Crystal record: RuRh3 (P4/mmm)

RuRh3 was modelled from IrRh3 (P4/mmm) by replacing Ir by Ru.

How was it computed?
The geometry is from r2SCAN (our DFT code, 500 eV cutoff) under symmetry constraints. Values from PBEsol (our DFT code) follow a separate relaxation.

Computing times, on virtual CPUs of a shared Intel Xeon server
Method | k-points | One run
r2SCAN (our DFT code) | 14×14×5 | 69 s on 1 CPU
PBEsol (our DFT code) | 14×14×5 | 56 s on 1 CPU
SCAN+rVV10 (VASP) | 14×14×5 | not given
MS2 (GPAW) | 14×14×5 | not given
HSE06 (our DFT code) | 11×11×4 | 2.2 min on 2 CPUs
RPA@r2SCAN (VASP) | n/a | not given
One run is the wall time to compute the 4-atom cell from scratch, at fixed geometry with those k-points, plus any analysis of its bands, orbitals and charges, which differs between methods. The RPA's time for a cell covers about twenty starts of its program, on the primitive cell and several k-meshes, which count as one run.

The plasma energy is the unscreened one, from the bands' slopes on the Fermi surface, which was sampled on a fine grid of its own, and not on the k-mesh. It is not the plasmon's energy, which is shifted by transitions between bands. Among metals that have been measured, Drude fits to optical data mostly come within 10% of such values for simple and noble metals. They are up to about 40% lower for transition metals and their compounds, and lower still for strongly correlated ones. The mean over directions is a root mean square. The resistivity is only the part that phonons cause in a perfect, ordered crystal, by the Boltzmann equation with harmonic phonons and no thermal expansion. In tests, half of 74 compounds measured 1.1 to 2 times r2SCAN's value, or 1.2 to 2.1 times PBEsol's, in part from their defects. A quarter measured more, carbides often several times as much, and a few about a third less than was computed. The mean over directions is the inverse of the mean conductivity, and is near a polycrystal's value.

Where are the atoms?
The crystal is tetragonal, P4/mmm (No. 123), with a = 2.680 Å, c = 7.609 Å. Its sites are Rh 1a (0, 0, 0), 2h (1/2, 1/2, 0.254); Ru 1b (0, 0, 1/2).

What does the calculation predict?
Property | Method and value
Formation energy (eV/atom) | r2SCAN gives 0.015, PBEsol gives 0.013
Volume per atom (Å³) | r2SCAN gives 13.66, PBEsol gives 13.46
Resistivity from phonons at 300 K (mean over directions), in μΩ cm | r2SCAN gives 7.68, PBEsol gives 6.93
Drude plasma energy (mean over directions), in eV | r2SCAN gives 9.03, PBEsol gives 8.94

It has no band gap in r2SCAN, and the states at the Fermi level are mainly Rh d and Ru d. It has none in HSE06 either.

What is known of its stability?
At 0 K, r2SCAN finds no imaginary vibration in a supercell of 200 atoms. The RPA's numerical error is about 5 meV per atom in a crystal with a clear gap and 15 in one without, or at times three times that, so it doesn't resolve smaller differences. In RPA@r2SCAN (VASP), at the r2SCAN geometry, this crystal's formation energy from the elements is 0.025 eV/atom.